Relaxed structures: Y2Co5Ni5

In Y2Co5Ni5, one Co atom in 10 (next to 3 Co and 5 Ni) was replaced by Pd or Pt. All runs used one cell of 24 atoms, in which the atoms and the lattice relaxed.

Y2Co5Ni5 (Pmmm), spin-polarized, relaxed in PBEsol:
{"group": "Pmmm", "cell": {"a": 3.942, "b": 4.741, "c": 8.407}, "sites": [["Co", "1d", 0.5, 0, 0.5], ["Co", "4v", 0.5, 0.2523, 0.2538], ["Ni", "1f", 0.5, 0.5, 0], ["Ni", "2q", 0, 0, 0.3306], ["Ni", "2r", 0, 0.5, 0.1678], ["Y", "1a", 0, 0, 0], ["Y", "1g", 0, 0.5, 0.5]]}

Pd substituting for Co (next to 3 Co and 5 Ni) in Y2Co5Ni5 (Pmmm), 1 in 10, spin-polarized, relaxed in PBEsol:
24
Lattice="-3.9531 4.8268 -0.0704 -3.9531 -4.8268 0.0704 3.9531 -0.1252 8.3775" pbc="T T T"
Y -3.95 0.051 0.003
Y -3.956 -4.776 0.073
Ni -3.934 2.504 1.314
Ni -3.972 -2.323 1.385
Co -1.977 -1.151 2.08
Pd -5.93 1.175 2.076
Co -1.977 1.176 2.086
Co -1.977 3.482 2.154
Ni -3.938 -0.136 2.844
Ni -0.015 -0.136 2.844
Co -1.977 -0.093 4.212
Y -3.955 2.302 4.15
Y 0.002 2.302 4.15
Co -1.977 4.647 4.173
Ni -3.948 -0.093 5.612
Ni -0.005 -0.093 5.612
Co -1.977 1.128 6.221
Co -1.977 3.507 6.194
Co -1.977 -3.696 6.299
Co -1.977 -1.321 6.271
Ni 0.003 2.323 6.934
Ni -0.003 -2.504 7.005
Ni -1.977 -2.515 8.399
Ni 1.977 -2.434 8.369

Pd substituting for Co (next to 3 Co and 5 Ni) in Y2Co5Ni5 (Pmmm), 1 in 10, spin-polarized, relaxed in r2SCAN:
24
Lattice="-3.9897 4.8835 -0.1191 -3.9897 -4.8835 0.1191 3.9897 -0.2092 8.5127" pbc="T T T"
Y -3.981 0.081 0.036
Y -3.998 -4.803 0.155
Ni -3.979 2.561 1.296
Ni -4 -2.322 1.415
Co -1.995 -1.166 2.143
Co -1.995 1.172 2.094
Co -1.995 3.515 2.096
Pd -1.995 -3.705 2.209
Ni -3.99 -0.213 2.919
Ni 0 -0.213 2.919
Y -3.978 2.261 4.164
Y -0.011 2.261 4.164
Co -1.995 4.708 4.187
Co -1.995 -0.16 4.271
Ni -3.986 -0.165 5.703
Ni -0.004 -0.165 5.703
Co -1.995 1.044 6.345
Co 1.995 1.038 6.331
Co -1.995 3.492 6.309
Co -1.995 -1.371 6.426
Ni 0.006 2.282 6.983
Ni -0.006 -2.601 7.102
Ni -1.995 -2.612 8.541
Ni 1.995 -2.544 8.524

Pt substituting for Co (next to 3 Co and 5 Ni) in Y2Co5Ni5 (Pmmm), 1 in 10, spin-polarized, relaxed in PBEsol:
24
Lattice="-3.9565 4.8221 -0.062 -3.9565 -4.8221 0.062 3.9565 -0.1101 8.3862" pbc="T T T"
Y -3.962 0.044 0.007
Y -3.951 -4.778 0.069
Ni -3.932 2.49 1.322
Ni -3.981 -2.332 1.384
Pt -1.978 -3.644 2.146
Co -1.978 -1.155 2.093
Co -1.978 1.18 2.094
Co -1.978 3.491 2.15
Ni -3.935 -0.121 2.84
Ni -0.021 -0.121 2.84
Co -1.978 -0.076 4.216
Y -3.964 2.313 4.156
Y 0.008 2.313 4.156
Co -1.978 4.667 4.182
Ni -3.953 -0.084 5.622
Ni -0.004 -0.084 5.622
Co -1.978 1.141 6.225
Co -1.978 3.519 6.21
Co -1.978 -3.686 6.307
Co -1.978 -1.307 6.274
Ni 0.002 2.333 6.941
Ni -0.002 -2.489 7.003
Ni -1.978 -2.504 8.402
Ni 1.978 -2.432 8.375

Pt substituting for Co (next to 3 Co and 5 Ni) in Y2Co5Ni5 (Pmmm), 1 in 10, spin-polarized, relaxed in r2SCAN:
24
Lattice="-3.9903 4.8753 -0.1033 -3.9903 -4.8753 0.1033 3.9903 -0.1813 8.5307" pbc="T T T"
Y -4.009 0.059 0.03
Y -3.972 -4.817 0.133
Ni -3.964 2.527 1.326
Ni -4.016 -2.348 1.429
Co -1.995 1.179 2.092
Co -1.995 3.53 2.117
Pt -1.995 -3.69 2.204
Co -1.995 -1.17 2.156
Ni -3.974 -0.173 2.902
Ni -0.017 -0.173 2.902
Y -4.004 2.292 4.189
Y 0.014 2.292 4.189
Co -1.995 4.718 4.203
Co -1.995 -0.116 4.278
Ni -3.987 -0.14 5.721
Ni -0.003 -0.14 5.721
Co -1.995 1.064 6.343
Co -1.995 -1.357 6.44
Co 1.995 -1.36 6.436
Co 1.995 1.055 6.363
Ni 0.003 2.294 7.001
Ni -0.003 -2.581 7.104
Ni 1.995 -2.53 8.538
Ni -1.995 -2.592 8.554
